Relaxed structures: TaC

Films of TaC with (11-20) faces were cut to different thicknesses. Each has the bulk's composition, and bare surfaces. The in-plane lattice was held at the bulk's, and all atoms relaxed.

The (11-20) surface of TaC (P63mc), 3.4 Å film, relaxed in PBE (VASP):
16
Lattice="11.0948 0 0 0 5.9318 0 0 0 14.7135" pbc="T T F"
C 8.198 1.082 6.381
C 2.651 4.85 6.381
Ta 6.184 1.171 6.507
Ta 0.636 4.761 6.507
C 0.083 2.847 6.598
C 5.63 3.085 6.598
Ta 9.1 2.839 6.939
Ta 3.553 3.092 6.939
Ta 3.553 0.126 7.775
Ta 9.1 5.805 7.775
C 5.63 0.119 8.115
C 0.083 5.813 8.115
Ta 0.636 1.795 8.207
Ta 6.184 4.136 8.207
C 2.651 1.884 8.332
C 8.198 4.048 8.332

The (11-20) surface of TaC (P63mc), 5.1 Å film, relaxed in PBE (VASP):
24
Lattice="11.0948 0 0 0 5.9318 0 0 0 16.4271" pbc="T T F"
C 8.261 1.009 6.433
C 0.05 2.859 6.43
C 5.597 3.073 6.43
C 2.713 4.922 6.433
Ta 6.302 1.222 6.81
Ta 9.144 2.799 6.814
Ta 3.597 3.133 6.814
Ta 0.754 4.71 6.81
C 10.967 0.023 8.214
Ta 8.905 0.141 8.214
C 2.706 1.839 8.214
Ta 0.606 1.965 8.214
Ta 6.154 3.967 8.214
C 8.253 4.093 8.214
Ta 3.358 5.791 8.214
C 5.419 5.909 8.214
Ta 6.302 1.222 9.617
Ta 9.144 2.799 9.613
Ta 3.597 3.133 9.613
Ta 0.754 4.71 9.617
C 8.261 1.009 9.994
C 0.05 2.859 9.997
C 5.597 3.073 9.997
C 2.713 4.922 9.994

The (11-20) surface of TaC (P63mc), 6.9 Å film, relaxed in PBE (VASP):
32
Lattice="11.0948 0 0 0 5.9318 0 0 0 18.1406" pbc="T T F"
C 8.29 0.984 6.47
C 0.039 2.909 6.489
C 5.587 3.023 6.489
C 2.743 4.947 6.47
Ta 6.293 1.157 6.73
Ta 9.114 2.814 6.734
Ta 3.567 3.117 6.734
Ta 0.745 4.775 6.73
C 11.03 0.084 8.128
C 2.741 1.856 8.118
C 8.289 4.075 8.118
C 5.482 5.848 8.128
Ta 8.964 0.133 8.243
Ta 3.416 5.799 8.243
Ta 0.659 2.03 8.271
Ta 6.207 3.902 8.271
Ta 6.207 0.936 9.87
Ta 3.416 2.833 9.897
Ta 8.964 3.099 9.897
Ta 0.659 4.996 9.87
C 8.289 1.109 10.023
C 5.482 2.882 10.012
C 11.03 3.05 10.012
C 2.741 4.822 10.023
Ta 3.567 0.151 11.407
Ta 0.745 1.809 11.41
Ta 6.293 4.123 11.41
Ta 9.114 5.78 11.407
C 5.587 0.057 11.651
C 2.743 1.981 11.67
C 8.29 3.95 11.67
C 0.039 5.875 11.651

The (11-20) surface of TaC (P63mc), 8.6 Å film, relaxed in PBE (VASP):
40
Lattice="11.0948 0 0 0 5.9318 0 0 0 19.8541" pbc="T T F"
C 0.021 2.911 6.422
C 5.569 3.021 6.422
C 8.275 0.964 6.462
C 2.728 4.968 6.462
Ta 9.099 2.801 6.722
Ta 3.551 3.131 6.722
Ta 6.285 1.167 6.765
Ta 0.737 4.765 6.765
C -0.001 0.057 8.25
Ta 8.995 0.068 8.187
C 2.759 1.914 8.167
Ta 0.655 2.057 8.193
Ta 6.203 3.875 8.193
C 8.306 4.018 8.167
Ta 3.447 5.864 8.187
C 5.547 5.874 8.25
Ta 6.253 1.036 9.927
C 8.328 0.984 9.927
Ta 3.416 2.952 9.927
C 5.464 2.975 9.927
Ta 8.963 2.98 9.927
C 11.011 2.957 9.927
Ta 0.706 4.896 9.927
C 2.78 4.948 9.927
C -0.001 0.057 11.604
C 5.547 5.874 11.604
Ta 8.995 0.068 11.667
C 2.759 1.914 11.687
Ta 0.655 2.057 11.661
Ta 6.203 3.875 11.661
C 8.306 4.018 11.687
Ta 3.447 5.864 11.667
Ta 6.285 1.167 13.089
Ta 9.099 2.801 13.132
Ta 3.551 3.131 13.132
Ta 0.737 4.765 13.089
C 8.275 0.964 13.392
C 0.021 2.911 13.432
C 5.569 3.021 13.432
C 2.728 4.968 13.392
